Tetragonal Mn2FeRh2CoAl2 from first principles

Mn2FeRh2CoAl2 was built from Hf2FeIr2CoGa2 (P-4m2) by replacing Hf by Mn, then replacing Ga by Al, then replacing Ir by Rh.

Our DFT code relaxed the cell in PBEsol, with our DFT code's soft PAW datasets, plane waves to 420 eV, Gaussian smearing of 0.1 eV. That geometry also served for TM (VASP). A copy was also relaxed with the machine-learned potential PET-OMat-S.

Computing times, on virtual CPUs of a shared AMD EPYC server
Method | k-points | One run
PBEsol (our DFT code) | 10×10×7 | 2.6 min on 1 CPU
TM (VASP) | 10×10×7 | not given
r2SCAN (our DFT code) | 10×10×7 | 2 min on 1 CPU
PET-OMat-S | n/a | under 1 s on 1 CPU
PBEsol+DMFT (w2dynamics) | 10×10×8 | not given
One run is the wall time to compute the 8-atom cell from scratch, at fixed geometry with those k-points, plus any analysis of its bands, orbitals and charges, which differs between methods. DMFT's k-points and times are for primitive cells, which can have fewer atoms, and one run covers its bands and all the iterations of its loop.

The formation energy's elemental references include antiferromagnetic fcc Mn. TM is Tao and Mo's meta-GGA, which comes from an expansion of the density matrix. Bulk Mn2FeRh2CoAl2 was computed with parallel spins. At its relaxed geometry under PBEsol, the lower of two antiparallel starts ends about 20 meV per magnetic atom higher, and no other order was tried.

The crystal is tetragonal (P-4m2). Its primitive cell in extended XYZ format, in Å:
8
Lattice="4.1078 0 0 0 4.1078 0 0 0 5.802" pbc="T T T"
Fe 0 0 0
Co 2.054 2.054 2.901
Al 0 2.054 4.337
Al 2.054 0 1.465
Mn 0 2.054 1.443
Mn 2.054 0 4.359
Rh 2.054 2.054 0
Rh 0 0 2.901

At 0 K, PBEsol finds no imaginary vibration at the zone centre, though r2SCAN in our DFT code finds it unstable, with imaginary vibration at the zone centre (down to 402i cm⁻¹).

Property | PBEsol | PET-OMat-S | TM
Formation energy (eV/atom) | −0.405 | −0.447 | n/a
Spin moment per atom (μB) | 0.88 | n/a | 0.88
Volume per atom (Å³) | 12.24 | 12.63 | n/a
Bulk modulus (GPa) | 206 | 158 | n/a

It has no band gap in PBEsol, and the states at the Fermi level are mainly Fe d and Mn d. r2SCAN in our DFT code disagrees on the spin moment per atom, giving 1.40 μB. The hybrid HSE06 in our DFT code has no result, as its electronic state failed the program's own checks. Dynamical mean-field theory (PBEsol+DMFT in w2dynamics; U = 7.3 eV and J = 0.88 eV on Co d; U = 6.6 eV and J = 0.82 eV on Fe d; U = 6 eV and J = 0.76 eV on Mn d; U = 4.5 eV and J = 0.67 eV on Rh d) describes the paramagnet at 600 K. Such results depend on U and J. The paramagnet is a bad metal, in which d electrons of Mn scatter too strongly to form quasiparticles, so it has no mass enhancement. It has unscreened d moments of up to 3.4 μB.